Relaxed structures: Ca2Be4As3P

In Ca2Be4As3P, one As atom in 15 (site 2 of 3) was replaced by Si, Se or Te. All runs used one cell of 50 atoms, in which the atoms and the lattice relaxed.

Si substituting for As (site 2 of 3) in Ca2Be4As3P (P1), 1 in 15, relaxed in r2SCAN:
50
Lattice="5.7438 -3.3172 6.7381 5.7764 -3.3369 -6.7758 7.6644 6.6269 -0.0089" pbc="T T T"
Ca 13.438 3.268 -6.754
As 5.776 -1.131 -4.872
As 9.615 -1.134 -4.883
P 11.523 2.187 -4.861
Be 7.699 -2.295 -4.243
Be 9.617 1.14 -4.239
Be 13.46 1.117 -4.17
Be 11.522 4.333 -4.241
Be 5.754 -1.107 -2.561
Be 9.595 -1.11 -2.577
Be 13.434 -1.071 -2.575
Be 7.664 2.198 -2.614
Be 11.535 2.184 -2.604
Be 15.305 2.163 -2.636
As 9.597 -5.535 -1.934
As 7.67 -2.229 -1.927
As 11.506 -2.231 -1.936
As 5.751 1.106 -1.91
As 9.584 1.1 -1.924
Si 13.42 1.098 -1.907
As 11.495 4.411 -1.922
Ca 9.592 -3.323 -0.015
Ca 13.431 -3.316 -0.019
Ca 3.839 -0.016 0.008
Ca 7.677 -0.03 -0.005
Ca 11.525 -0.02 -0.021
Ca 15.332 -0.028 -0.029
Ca 5.757 3.331 0.015
Ca 9.586 3.32 0.004
Ca 13.42 3.298 -0.023
P 1.933 -1.109 1.903
P 5.762 -1.117 1.9
P 9.599 -1.122 1.893
P 13.432 -1.125 1.896
As 7.677 2.184 1.878
As 11.508 2.193 1.887
As 15.348 2.188 1.874
Be 3.838 -2.167 2.526
Be 7.68 -2.177 2.515
Be 11.518 -2.181 2.506
Be 5.76 1.042 2.525
Be 9.591 1.035 2.516
Be 13.434 1.032 2.499
Be 5.74 -1.107 4.128
Be 9.579 -1.112 4.126
Be 7.655 -4.409 4.186
Be 11.483 2.216 4.188
As 7.655 -2.2 4.837
As 9.573 1.097 4.836
As 13.41 1.094 4.828

Si substituting for As (site 2 of 3) in Ca2Be4As3P (P1), 1 in 15, relaxed in PBE:
50
Lattice="5.7454 -3.3186 6.7454 5.7919 -3.346 -6.7987 7.6751 6.6362 -0.013" pbc="T T T"
Ca 13.464 3.267 -6.777
As 5.794 -1.139 -4.883
As 9.64 -1.141 -4.898
P 11.553 2.181 -4.875
Be 7.722 -2.31 -4.268
Be 9.641 1.14 -4.265
Be 11.55 4.327 -4.268
Be 13.493 1.116 -4.2
Be 15.319 2.167 -2.652
Be 5.759 -1.106 -2.564
Be 9.604 -1.11 -2.583
Be 13.445 -1.068 -2.58
Be 7.671 2.202 -2.628
Be 11.547 2.188 -2.615
As 9.608 -5.541 -1.955
As 11.52 -2.236 -1.957
As 7.679 -2.231 -1.944
As 5.756 1.111 -1.923
As 9.594 1.106 -1.941
Si 13.436 1.103 -1.924
As 11.507 4.418 -1.94
Ca 9.608 -3.326 -0.024
Ca 13.451 -3.321 -0.032
Ca 3.844 -0.018 0.008
Ca 7.689 -0.031 -0.01
Ca 11.545 -0.02 -0.037
Ca 15.352 -0.03 -0.046
Ca 5.765 3.337 0.015
Ca 9.6 3.327 0.001
Ca 13.44 3.301 -0.038
P 1.938 -1.113 1.909
P 5.774 -1.122 1.898
P 9.616 -1.126 1.887
P 13.455 -1.13 1.887
As 7.692 2.187 1.885
As 11.53 2.193 1.886
As 15.374 2.187 1.868
Be 3.85 -2.168 2.518
Be 7.694 -2.177 2.504
Be 11.537 -2.181 2.491
Be 5.772 1.035 2.517
Be 9.611 1.027 2.503
Be 13.458 1.025 2.482
Be 5.737 -1.104 4.128
Be 9.583 -1.109 4.122
Be 7.654 -4.408 4.193
Be 11.486 2.226 4.197
As 7.656 -2.196 4.835
As 9.575 1.102 4.832
As 13.418 1.1 4.821

Se substituting for As (site 2 of 3) in Ca2Be4As3P (P1), 1 in 15, relaxed in r2SCAN:
50
Lattice="5.766 -3.3397 6.737 5.7649 -3.3183 -6.7256 7.6869 6.6576 -0.0099" pbc="T T T"
Ca 5.769 -3.319 -6.712
As 5.764 -1.098 -4.83
As 9.602 -1.105 -4.827
P 11.542 2.23 -4.805
Be 13.456 1.178 -4.331
Be 7.676 -2.248 -4.214
Be 9.596 1.164 -4.224
Be 11.539 4.411 -4.225
Be 7.793 -4.381 -2.609
Be 13.453 -1.224 -2.554
Be 7.681 2.215 -2.576
Be 11.427 2.271 -2.613
Be 5.767 -1.111 -2.528
Be 9.616 -1.111 -2.525
As 7.687 -2.226 -1.878
As 11.53 -2.223 -1.875
As 5.767 1.107 -1.896
As 9.609 1.106 -1.89
Se 13.453 1.112 -1.915
As 17.291 1.111 -1.891
As 11.535 4.43 -1.891
Ca 9.608 -3.313 0.039
Ca 13.452 -3.319 0.031
Ca 3.843 -0.01 0.025
Ca 7.683 -0.012 0.035
Ca 5.757 3.329 0.009
Ca 9.615 3.337 0.01
Ca 5.77 -3.285 0.062
Ca 11.509 -0.032 0.063
Ca 15.396 -0.029 0.062
P 1.914 -1.106 1.926
P 5.761 -1.096 1.928
P 9.605 -1.099 1.927
P 13.456 -1.104 1.918
As 7.686 2.226 1.909
As 11.537 2.215 1.892
As 15.375 2.214 1.898
Be 3.851 -2.169 2.511
Be 7.687 -2.156 2.519
Be 11.53 -2.16 2.518
Be 5.748 1.06 2.518
Be 9.621 1.057 2.515
Be 13.458 1.054 2.521
Be 5.773 -1.13 4.163
Be 9.609 -1.136 4.163
Be 11.533 2.208 4.203
Be 15.365 2.206 4.212
As 7.689 -2.231 4.841
As 9.611 1.097 4.848
As 13.448 1.091 4.848

Se substituting for As (site 2 of 3) in Ca2Be4As3P (P1), 1 in 15, relaxed in PBE:
50
Lattice="5.7742 -3.3476 6.7588 5.7728 -3.3215 -6.7448 7.6977 6.6685 -0.012" pbc="T T T"
Ca 5.777 -3.323 -6.73
As 5.772 -1.097 -4.838
As 9.615 -1.103 -4.834
P 11.557 2.236 -4.82
Be 13.475 1.187 -4.358
Be 7.687 -2.256 -4.232
Be 9.611 1.176 -4.244
Be 11.555 4.413 -4.245
Be 7.794 -4.395 -2.616
Be 13.472 -1.214 -2.551
Be 7.694 2.218 -2.585
Be 11.452 2.268 -2.621
Be 5.776 -1.113 -2.527
Be 9.628 -1.115 -2.524
As 7.696 -2.231 -1.886
As 11.545 -2.227 -1.882
As 5.776 1.11 -1.907
As 9.623 1.106 -1.901
Se 13.472 1.115 -1.936
As 17.315 1.113 -1.901
As 11.553 4.436 -1.901
Ca 9.62 -3.318 0.043
Ca 13.471 -3.322 0.035
Ca 3.849 -0.01 0.028
Ca 7.693 -0.014 0.038
Ca 5.766 3.336 0.011
Ca 9.629 3.343 0.01
Ca 5.777 -3.287 0.071
Ca 11.523 -0.034 0.07
Ca 15.419 -0.031 0.068
As 7.699 -4.451 1.924
P 1.918 -1.107 1.932
P 5.769 -1.097 1.938
P 9.618 -1.101 1.937
P 13.475 -1.105 1.927
As 7.697 2.228 1.918
As 11.553 2.219 1.905
Be 3.854 -2.165 2.512
Be 7.696 -2.154 2.52
Be 11.546 -2.158 2.518
Be 5.757 1.059 2.52
Be 9.632 1.055 2.516
Be 13.477 1.05 2.524
Be 5.781 -1.134 4.177
Be 9.623 -1.139 4.176
Be 11.551 2.209 4.225
Be 15.388 2.205 4.235
As 7.7 -2.236 4.852
As 9.626 1.097 4.859
As 13.468 1.089 4.86

Te substituting for As (site 2 of 3) in Ca2Be4As3P (P1), 1 in 15, relaxed in r2SCAN:
50
Lattice="5.7872 -3.3558 6.7629 5.7873 -3.3296 -6.7502 7.7155 6.684 -0.0129" pbc="T T T"
Ca 5.797 -3.324 -6.746
As 5.787 -1.103 -4.848
As 9.642 -1.103 -4.845
P 11.586 2.244 -4.844
Be 13.517 1.189 -4.458
Be 7.708 -2.25 -4.236
Be 9.628 1.164 -4.237
Be 11.587 4.435 -4.241
Be 7.915 -4.346 -2.656
Be 11.38 2.339 -2.655
Be 13.503 -1.351 -2.591
Be 7.696 2.221 -2.581
Be 5.792 -1.118 -2.543
Be 9.656 -1.099 -2.538
As 9.657 -5.574 -1.89
As 11.56 -2.252 -1.877
As 3.852 -2.214 -1.889
As 7.732 -2.217 -1.891
As 5.788 1.101 -1.904
As 9.626 1.121 -1.9
Te 13.503 1.116 -1.917
Ca 9.637 -3.337 0.044
Ca 13.501 -3.329 0.037
Ca 3.86 0.001 0.019
Ca 7.712 -0.016 0.03
Ca 5.782 3.333 0.003
Ca 9.657 3.351 0.002
Ca 5.792 -3.245 0.113
Ca 11.509 -0.059 0.111
Ca 15.485 -0.054 0.1
P 1.94 -1.098 1.903
P 9.63 -1.114 1.949
P 13.503 -1.111 1.938
As 7.719 2.222 1.892
As 11.577 2.224 1.907
As 15.431 2.221 1.916
P 5.783 -1.086 1.95
Be 3.868 -2.175 2.522
Be 7.712 -2.163 2.546
Be 11.572 -2.176 2.538
Be 5.766 1.072 2.533
Be 9.656 1.058 2.53
Be 13.508 1.055 2.533
Be 7.703 -4.455 4.247
Be 9.652 -1.159 4.189
Be 5.794 -1.146 4.193
Be 11.573 2.209 4.217
As 7.718 -2.235 4.866
As 9.656 1.068 4.867
As 13.495 1.094 4.867

Te substituting for As (site 2 of 3) in Ca2Be4As3P (P1), 1 in 15, relaxed in PBE:
50
Lattice="5.7948 -3.3644 6.7844 5.7951 -3.3318 -6.7685 7.7257 6.6946 -0.0162" pbc="T T T"
Ca 5.805 -3.326 -6.763
As 5.795 -1.101 -4.856
As 9.655 -1.1 -4.851
P 11.6 2.251 -4.86
Be 13.536 1.2 -4.489
Be 7.718 -2.258 -4.254
Be 9.644 1.178 -4.257
Be 11.602 4.436 -4.262
Be 7.922 -4.356 -2.666
Be 11.398 2.34 -2.667
Be 13.521 -1.349 -2.591
Be 7.707 2.223 -2.589
Be 5.801 -1.121 -2.542
Be 9.669 -1.103 -2.536
As 11.573 -2.258 -1.883
As 3.859 -2.218 -1.896
As 7.741 -2.223 -1.898
As 5.797 1.102 -1.914
As 9.638 1.121 -1.91
Te 13.52 1.119 -1.941
As 17.395 1.11 -1.913
Ca 9.648 -3.342 0.049
Ca 13.519 -3.333 0.042
Ca 3.867 0.002 0.022
Ca 7.722 -0.019 0.033
Ca 5.79 3.339 0.004
Ca 9.671 3.357 0.001
Ca 5.799 -3.25 0.121
Ca 11.525 -0.06 0.117
Ca 15.503 -0.054 0.104
P 1.944 -1.098 1.907
P 13.521 -1.113 1.948
As 7.73 2.225 1.901
As 11.592 2.228 1.92
As 15.451 2.225 1.93
P 5.791 -1.086 1.961
P 9.643 -1.115 1.959
Be 3.871 -2.17 2.523
Be 7.721 -2.161 2.547
Be 11.587 -2.173 2.538
Be 5.776 1.072 2.536
Be 9.667 1.056 2.532
Be 13.524 1.052 2.535
Be 5.802 -1.152 4.207
Be 9.666 -1.165 4.202
Be 11.588 2.208 4.238
Be 7.714 -4.467 4.273
As 7.729 -2.241 4.878
As 9.671 1.065 4.879
As 13.514 1.091 4.878
